Relaxed structures: Sr3SnO

In Sr3SnO, a fraction x of the Sn atoms was replaced by Ge. Every composition used one cell of 10 atoms with 2 of these sites, and the atoms and the lattice relaxed.

Sr3SnO (Pm-3m), relaxed in MS-PBEl (VASP):
{"group": "Pm-3m", "cell": {"a": 5.201}, "sites": [["O", "1b", 0.5, 0.5, 0.5], ["Sn", "1a", 0, 0, 0], ["Sr", "3c", 0, 0.5, 0.5]]}

Sr6SnGeO2 (Fm-3m), relaxed in PBEsol (VASP):
{"group": "Fm-3m", "cell": {"a": 10.112}, "sites": [["Ge", "4a", 0, 0, 0], ["O", "8c", 0.25, 0.25, 0.25], ["Sn", "4b", 0, 0, 0.5], ["Sr", "24d", 0, 0.25, 0.25]]}

Sr6SnGeO2 (Fm-3m), relaxed in LDA (our DFT code):
{"group": "Fm-3m", "cell": {"a": 9.963}, "sites": [["Ge", "4a", 0, 0, 0], ["O", "8c", 0.25, 0.25, 0.25], ["Sn", "4b", 0, 0, 0.5], ["Sr", "24d", 0, 0.25, 0.25]]}

Sr6SnGeO2 (Fm-3m), relaxed in MS-PBEl (VASP):
{"group": "Fm-3m", "cell": {"a": 10.317}, "sites": [["Ge", "4a", 0, 0, 0], ["O", "8c", 0.25, 0.25, 0.25], ["Sn", "4b", 0, 0, 0.5], ["Sr", "24d", 0, 0.25, 0.25]]}

Sr6SnGeO2 (Fm-3m), relaxed in HSE06 (our DFT code):
{"group": "Fm-3m", "cell": {"a": 10.202}, "sites": [["Ge", "4a", 0, 0, 0], ["O", "8c", 0.25, 0.25, 0.25], ["Sn", "4b", 0, 0, 0.5], ["Sr", "24d", 0, 0.25, 0.25]]}

Sr6SnGeO2 (Fm-3m), relaxed in r2SCAN0 (VASP):
{"group": "Fm-3m", "cell": {"a": 10.179}, "sites": [["Ge", "4a", 0, 0, 0], ["O", "8c", 0.25, 0.25, 0.25], ["Sn", "4b", 0, 0, 0.5], ["Sr", "24d", 0, 0.25, 0.25]]}

Sr3GeO (Pm-3m), relaxed in r2SCAN (our DFT code):
{"group": "Pm-3m", "cell": {"a": 5.044}, "sites": [["Ge", "1a", 0, 0, 0], ["O", "1b", 0.5, 0.5, 0.5], ["Sr", "3c", 0, 0.5, 0.5]]}

Sr3GeO (Pm-3m), relaxed in PBEsol (VASP):
{"group": "Pm-3m", "cell": {"a": 5.009}, "sites": [["Ge", "1a", 0, 0, 0], ["O", "1b", 0.5, 0.5, 0.5], ["Sr", "3c", 0, 0.5, 0.5]]}

Sr3GeO (Pm-3m), relaxed in LDA (our DFT code):
{"group": "Pm-3m", "cell": {"a": 4.935}, "sites": [["Ge", "1a", 0, 0, 0], ["O", "1b", 0.5, 0.5, 0.5], ["Sr", "3c", 0, 0.5, 0.5]]}

Sr3GeO (Pm-3m), relaxed in MS-PBEl (VASP):
{"group": "Pm-3m", "cell": {"a": 5.101}, "sites": [["Ge", "1a", 0, 0, 0], ["O", "1b", 0.5, 0.5, 0.5], ["Sr", "3c", 0, 0.5, 0.5]]}

Sr3GeO (Pm-3m), relaxed in HSE06 (our DFT code):
{"group": "Pm-3m", "cell": {"a": 5.047}, "sites": [["Ge", "1a", 0, 0, 0], ["O", "1b", 0.5, 0.5, 0.5], ["Sr", "3c", 0, 0.5, 0.5]]}

Sr3GeO (Pm-3m), relaxed in r2SCAN0 (VASP):
{"group": "Pm-3m", "cell": {"a": 5.035}, "sites": [["Ge", "1a", 0, 0, 0], ["O", "1b", 0.5, 0.5, 0.5], ["Sr", "3c", 0, 0.5, 0.5]]}
